Relaxed structures: Ba2ZrTiO6

In Ba2ZrTiO6, a fraction x of the Ba atoms was replaced by Sr. Every composition used one cell of 10 atoms with 2 of these sites, and the atoms and the lattice relaxed.

Ba2ZrTiO6 (P4/mmm), unstable to distortion according to a learned potential, relaxed in r2SCAN (VASP):
{"group": "P4/mmm", "cell": {"a": 5.784, "c": 4.127}, "sites": [["Ba", "2e", 0, 0.5, 0.5], ["O", "1b", 0, 0, 0.5], ["O", "1d", 0.5, 0.5, 0.5], ["O", "4j", 0.258, 0.258, 0], ["Ti", "1c", 0.5, 0.5, 0], ["Zr", "1a", 0, 0, 0]]}

BaSrZrTiO6 (Pmmm), unstable to distortion according to a learned potential, relaxed in r2SCAN (VASP):
{"group": "Pmmm", "cell": {"a": 4.09, "b": 5.735, "c": 5.741}, "sites": [["Ba", "1f", 0.5, 0.5, 0], ["O", "1b", 0.5, 0, 0], ["O", "1h", 0.5, 0.5, 0.5], ["O", "4u", 0, 0.2548, 0.2611], ["Sr", "1d", 0.5, 0, 0.5], ["Ti", "1g", 0, 0.5, 0.5], ["Zr", "1a", 0, 0, 0]]}

Sr2ZrTiO6 (P4/mmm), unstable to distortion according to a learned potential, relaxed in r2SCAN (VASP):
{"group": "P4/mmm", "cell": {"a": 5.688, "c": 4.058}, "sites": [["O", "1b", 0, 0, 0.5], ["O", "1d", 0.5, 0.5, 0.5], ["O", "4j", 0.2579, 0.2579, 0], ["Sr", "2e", 0, 0.5, 0.5], ["Ti", "1c", 0.5, 0.5, 0], ["Zr", "1a", 0, 0, 0]]}
